Relaxed structures: In2TeSe

The amount of P in In2TeSe was varied, by putting it in place of one Se atom in cells of 28 and 16 atoms. In each cell the atoms and the lattice relaxed.

In2TeSe (R-3m), relaxed in OFR2 (VASP):
{"group": "R-3m", "cell": {"a": 4.242, "c": 20.718}, "sites": [["In", "6c", 0, 0, 0.2552], ["Se", "3a", 0, 0, 0], ["Te", "3b", 0, 0, 0.5]]}

P substituting for Se in In2TeSe (R-3m), 14.3% P, relaxed in r2SCAN (VASP):
{"group": "R-3", "cell": {"a": 11.28, "c": 20.774}, "sites": [["In", "6c", 0, 0, 0.2553], ["In", "18f", 0.0416, 0.2238, 0.924], ["In", "18f", 0.0484, 0.2387, 0.4113], ["P", "3a", 0, 0, 0], ["Se", "18f", 0.0491, 0.2389, 0.667], ["Te", "3b", 0, 0, 0.5], ["Te", "18f", 0.0432, 0.2388, 0.1688]]}

P substituting for Se in In2TeSe (R-3m), 14.3% P, relaxed in PBEsol (Quantum ESPRESSO):
{"group": "R-3", "cell": {"a": 11.158, "c": 20.502}, "sites": [["In", "6c", 0, 0, 0.2553], ["In", "18f", 0.0413, 0.2239, 0.9241], ["In", "18f", 0.0486, 0.2387, 0.4111], ["P", "3a", 0, 0, 0], ["Se", "18f", 0.0494, 0.2392, 0.667], ["Te", "3b", 0, 0, 0.5], ["Te", "18f", 0.0431, 0.2391, 0.1688]]}

P substituting for Se in In2TeSe (R-3m), 14.3% P, relaxed in OFR2 (VASP):
{"group": "R-3", "cell": {"a": 11.177, "c": 20.549}, "sites": [["In", "6c", 0, 0, 0.2552], ["In", "18f", 0.0417, 0.2245, 0.9239], ["In", "18f", 0.0488, 0.2388, 0.4112], ["P", "3a", 0, 0, 0], ["Se", "18f", 0.0493, 0.239, 0.6671], ["Te", "3b", 0, 0, 0.5], ["Te", "18f", 0.0432, 0.2389, 0.1687]]}

P substituting for Se in In2TeSe (R-3m), 25% P, relaxed in r2SCAN (VASP):
{"group": "R-3m", "cell": {"a": 8.471, "c": 20.796}, "sites": [["In", "6c", 0, 0, 0.2554], ["In", "18h", 0.0123, 0.5061, 0.7424], ["P", "3a", 0, 0, 0], ["Se", "9e", 0, 0.5, 0], ["Te", "3b", 0, 0, 0.5], ["Te", "9d", 0, 0.5, 0.5]]}

P substituting for Se in In2TeSe (R-3m), 25% P, relaxed in PBEsol (Quantum ESPRESSO):
{"group": "R-3m", "cell": {"a": 8.377, "c": 20.542}, "sites": [["In", "6c", 0, 0, 0.2555], ["In", "18h", 0.0115, 0.5058, 0.7423], ["P", "3a", 0, 0, 0], ["Se", "9e", 0, 0.5, 0], ["Te", "3b", 0, 0, 0.5], ["Te", "9d", 0, 0.5, 0.5]]}

P substituting for Se in In2TeSe (R-3m), 25% P, relaxed in OFR2 (VASP):
{"group": "R-3m", "cell": {"a": 8.389, "c": 20.588}, "sites": [["In", "6c", 0, 0, 0.2554], ["In", "18h", 0.0113, 0.5056, 0.7426], ["P", "3a", 0, 0, 0], ["Se", "9e", 0, 0.5, 0], ["Te", "3b", 0, 0, 0.5], ["Te", "9d", 0, 0.5, 0.5]]}
